Relaxed structures: Co3Ge2

Films of Co3Ge2 with (11-20) faces were cut to different thicknesses. Each has the bulk's composition, and bare surfaces. The in-plane lattice was held at the bulk's, and all atoms relaxed.

The (11-20) surface of Co3Ge2 (P-6m2), 3.9 Å film, spin-polarized, relaxed in PBEsol (VASP):
10
Lattice="4.7951 0 0 0 6.7078 0 0 0 14.9414" pbc="T T F"
Ge 2.398 0.919 6.311
Co 2.398 3.419 6.39
Ge 0 3.575 6.485
Co 1.211 5.546 6.886
Co 3.584 5.546 6.886
Co 1.211 2.192 8.056
Co 3.584 2.192 8.056
Ge 0 0.221 8.456
Co 2.398 0.065 8.551
Ge 2.398 4.273 8.63

The (11-20) surface of Co3Ge2 (P-6m2), 5.8 Å film, spin-polarized, relaxed in PBEsol (VASP):
15
Lattice="4.7951 0 0 0 6.7078 0 0 0 16.8829" pbc="T T F"
Ge 2.398 1.014 6.323
Co 2.398 3.334 6.447
Ge 0 3.465 6.635
Co 1.188 5.58 6.671
Co 3.607 5.58 6.671
Ge 0 0.087 8.441
Co 2.398 0.052 8.441
Co 1.183 2.229 8.441
Co 3.612 2.229 8.441
Ge 2.398 4.409 8.441
Ge 0 3.465 10.248
Co 1.188 5.58 10.212
Co 3.607 5.58 10.212
Co 2.398 3.334 10.436
Ge 2.398 1.014 10.56

The (11-20) surface of Co3Ge2 (P-6m2), 7.8 Å film, spin-polarized, relaxed in PBEsol (VASP):
20
Lattice="4.7951 0 0 0 6.7078 0 0 0 18.8243" pbc="T T F"
Ge 2.398 1.017 6.378
Co 2.398 3.354 6.422
Ge 0 3.492 6.621
Co 1.18 5.587 6.677
Co 3.615 5.587 6.677
Co 1.176 2.224 8.366
Co 3.619 2.224 8.366
Ge 2.398 4.443 8.424
Ge 0 0.012 8.547
Co 2.398 0.008 8.466
Ge 0 3.366 10.277
Ge 2.398 1.09 10.4
Co 2.398 3.362 10.358
Co 1.176 5.578 10.458
Co 3.619 5.578 10.458
Co 1.18 2.234 12.147
Co 3.615 2.234 12.147
Ge 0 0.138 12.203
Co 2.398 0 12.402
Ge 2.398 4.371 12.446
